Relaxed structures: CoCu2

Biaxial strain was applied to CoCu2 in the (0001) plane. Positive strain is tensile. Indices refer to the conventional cell of the ordered crystal (P-3m1). On the cubic axes of the simpler crystal in which Co and Cu aren't told apart, (0001) is of the type {111}. The atoms and the rest of the lattice relaxed, so that the only stress is the imposed one.

CoCu2 (P-3m1), spin-polarized, relaxed in PBEsol (VASP):
{"group": "P-3m1", "cell": {"a": 2.478, "c": 6.208}, "sites": [["Co", "1a", 0, 0, 0], ["Cu", "2d", "1/3", "2/3", 0.3315]]}

CoCu2 (P-3m1), -3% biaxial strain in the (0001) plane, spin-polarized, relaxed in PBEsol (VASP):
{"group": "P-3m1", "cell": {"a": 2.403, "c": 6.329}, "sites": [["Co", "1a", 0, 0, 0], ["Cu", "2d", "1/3", "2/3", 0.3316]]}

CoCu2 (P-3m1), -1.5% biaxial strain in the (0001) plane, spin-polarized, relaxed in PBEsol (VASP):
{"group": "P-3m1", "cell": {"a": 2.441, "c": 6.268}, "sites": [["Co", "1a", 0, 0, 0], ["Cu", "2d", "1/3", "2/3", 0.3316]]}

CoCu2 (P-3m1), +1.5% biaxial strain in the (0001) plane, spin-polarized, relaxed in PBEsol (VASP):
{"group": "P-3m1", "cell": {"a": 2.515, "c": 6.147}, "sites": [["Co", "1a", 0, 0, 0], ["Cu", "2d", "1/3", "2/3", 0.3316]]}

CoCu2 (P-3m1), +3% biaxial strain in the (0001) plane, spin-polarized, relaxed in PBEsol (VASP):
{"group": "P-3m1", "cell": {"a": 2.552, "c": 6.086}, "sites": [["Co", "1a", 0, 0, 0], ["Cu", "2d", "1/3", "2/3", 0.3316]]}

CoCu2 (P-3m1), +3% biaxial strain in the (0001) plane, other dimensions held, spin-polarized, relaxed in PBEsol (VASP):
{"group": "P-3m1", "cell": {"a": 2.552, "c": 6.208}, "sites": [["Co", "1a", 0, 0, 0], ["Cu", "2d", "1/3", "2/3", 0.3313]]}
